Relaxed structures: LaAuS2

One point defect at a time was put into LaAuS2: Au-on-La antisite; Au vacancy; S interstitial. The perfect cell has 32 atoms. Its lattice was held, and the atoms relaxed.

LaAuS2 (Pmma), relaxed in r2SCAN:
{"group": "Pmma", "cell": {"a": 5.95, "b": 5.862, "c": 5.841}, "sites": [["Au", "2b", 0, 0.5, 0], ["La", "2e", 0.25, 0, 0.2492], ["S", "2e", 0.25, 0, 0.7487], ["S", "2f", 0.25, 0.5, 0.3086]]}

LaAuS2 (Pmma), relaxed in PBEsol:
{"group": "Pmma", "cell": {"a": 5.836, "b": 5.763, "c": 5.769}, "sites": [["Au", "2b", 0, 0.5, 0], ["La", "2e", 0.25, 0, 0.7521], ["S", "2e", 0.25, 0, 0.2504], ["S", "2f", 0.25, 0.5, 0.6845]]}

A neutral Au-on-La antisite in LaAuS2 (Pmma), 32-atom cell, relaxed in r2SCAN:
{"group": "Imm2", "cell": {"a": 11.723, "b": 11.901, "c": 11.682}, "sites": [["Au", "2a", 0, 0, 0.8376], ["Au", "8e", 0.2378, 0.1222, 0.9945], ["Au", "8e", 0.2497, 0.1277, 0.501], ["La", "2a", 0, 0, 0.3778], ["La", "2b", 0, 0.5, 0.3784], ["La", "2b", 0, 0.5, 0.8793], ["La", "4d", 0, 0.2428, 0.1229], ["La", "4d", 0, 0.2486, 0.6346], ["S", "2a", 0, 0, 0.1409], ["S", "2a", 0, 0, 0.6232], ["S", "2b", 0, 0.5, 0.1348], ["S", "2b", 0, 0.5, 0.6245], ["S", "4c", 0.2103, 0, 0.8415], ["S", "4c", 0.2489, 0, 0.3496], ["S", "4d", 0, 0.2556, 0.379], ["S", "4d", 0, 0.2641, 0.879], ["S", "8e", 0.2493, 0.2567, 0.6521]]}

A neutral Au-on-La antisite in LaAuS2 (Pmma), 32-atom cell, relaxed in PBEsol:
{"group": "Imm2", "cell": {"a": 11.527, "b": 11.673, "c": 11.538}, "sites": [["Au", "2a", 0, 0, 0.8377], ["Au", "8e", 0.242, 0.1236, 0.9992], ["Au", "8e", 0.2491, 0.3736, 0.0003], ["La", "2a", 0, 0, 0.3768], ["La", "2b", 0, 0.5, 0.3762], ["La", "2b", 0, 0.5, 0.8774], ["La", "4d", 0, 0.2423, 0.1202], ["La", "4d", 0, 0.2472, 0.6317], ["S", "2a", 0, 0, 0.1381], ["S", "2a", 0, 0, 0.6205], ["S", "2b", 0, 0.5, 0.131], ["S", "2b", 0, 0.5, 0.6226], ["S", "4c", 0.2146, 0, 0.8443], ["S", "4c", 0.2494, 0, 0.3438], ["S", "4d", 0, 0.2547, 0.378], ["S", "4d", 0, 0.2611, 0.8773], ["S", "8e", 0.2495, 0.2522, 0.6578]]}

A neutral Au vacancy in LaAuS2 (Pmma), 32-atom cell, relaxed in r2SCAN:
{"group": "C2/m", "cell": {"a": 16.676, "b": 11.723, "c": 11.682, "beta": 134.47}, "sites": [["Au", "2a", 0, 0, 0], ["Au", "2c", 0, 0, 0.5], ["Au", "2d", 0, 0.5, 0.5], ["Au", "4i", 0.2308, 0.5, 0.2192], ["Au", "4i", 0.2482, 0, 0.2489], ["La", "8j", 0.1246, 0.2598, 0.2503], ["La", "8j", 0.1255, 0.2481, 0.75], ["S", "4i", 0.1085, 0.5, 0.25], ["S", "4i", 0.124, 0, 0.2791], ["S", "4i", 0.1262, 0.5, 0.7794], ["S", "4i", 0.1282, 0, 0.7794], ["S", "8j", 0.1237, 0.2505, 0.4992], ["S", "8j", 0.1256, 0.2513, 0.0004]]}

A neutral Au vacancy in LaAuS2 (Pmma), 32-atom cell, relaxed in PBEsol:
{"group": "C2/m", "cell": {"a": 16.413, "b": 11.527, "c": 11.538, "beta": 134.67}, "sites": [["Au", "2a", 0, 0, 0], ["Au", "2c", 0, 0, 0.5], ["Au", "2d", 0, 0.5, 0.5], ["Au", "4i", 0.2307, 0.5, 0.2176], ["Au", "4i", 0.249, 0, 0.2489], ["La", "8j", 0.1251, 0.2586, 0.25], ["La", "8j", 0.1255, 0.2481, 0.7492], ["S", "4i", 0.1104, 0.5, 0.2551], ["S", "4i", 0.1249, 0, 0.2826], ["S", "4i", 0.1253, 0.5, 0.7827], ["S", "4i", 0.1271, 0, 0.7826], ["S", "8j", 0.1235, 0.2509, 0.4994], ["S", "8j", 0.1257, 0.2517, 0.0011]]}

A neutral S interstitial in LaAuS2 (Pmma), 32-atom cell, relaxed in r2SCAN:
33
Lattice="5.9503 5.8615 5.8409 -5.9503 5.8615 -5.8409 -5.9503 5.8615 5.8409" pbc="T T T"
S -4.77 6.845 -4.375
S -4.312 8.821 -1.758
La -4.372 5.863 -1.516
Au -8.74 8.646 -0.077
Au -2.933 2.929 0.013
Au -5.812 8.794 0.017
Au -2.863 8.803 0.06
S -4.372 5.861 1.463
La -1.419 5.852 1.456
S -9.929 10.745 1.458
S -4.372 11.724 1.484
La -1.494 11.669 1.465
La -7.249 11.774 1.465
S -1.442 2.967 1.796
S -7.305 8.755 1.798
S -1.345 8.756 1.826
S -4.395 8.827 4.013
S -4.351 14.62 4.014
S 1.518 8.765 4.078
La -4.372 5.863 4.426
S -1.414 5.861 4.383
La 1.578 5.863 4.367
La -4.372 11.724 4.436
S -1.38 11.692 4.364
S -7.366 11.754 4.363
Au -5.958 8.94 5.761
Au -2.854 8.855 5.769
Au -5.891 14.588 5.771
Au 0.069 8.781 5.896
S -4.371 11.722 7.342
La -1.375 11.731 7.297
S -1.449 8.825 7.663
S -1.38 11.722 10.224

A neutral S interstitial in LaAuS2 (Pmma), 32-atom cell, relaxed in PBEsol:
33
Lattice="5.8363 5.7633 5.7691 -5.8363 5.7633 -5.7691 -5.8363 5.7633 5.7691" pbc="T T T"
S -4.591 6.785 -4.347
S -4.237 8.672 -1.777
La -4.289 5.763 -1.495
Au -2.867 2.874 0.015
Au -8.593 8.512 -0.043
Au -5.71 8.653 0.015
Au -2.825 8.656 0.065
S -4.289 5.763 1.432
La -1.385 5.751 1.419
S -9.824 10.505 1.421
La -1.41 11.473 1.431
La -7.167 11.58 1.431
S -4.289 11.527 1.453
S -1.418 2.907 1.825
S -7.159 8.62 1.825
S -1.34 8.598 1.85
S -4.305 8.68 3.939
S -4.272 14.373 3.939
S 1.496 8.618 3.992
S -1.392 5.764 4.329
La 1.548 5.763 4.331
S -7.23 11.543 4.296
S -1.348 11.51 4.297
La -4.289 5.764 4.364
La -4.289 11.527 4.365
Au -2.787 8.731 5.711
Au -5.821 8.778 5.726
Au -5.79 14.321 5.712
Au 0.084 8.633 5.834
S -4.289 11.526 7.244
La -1.356 11.539 7.188
S -1.401 8.692 7.619
S -1.349 11.526 10.099
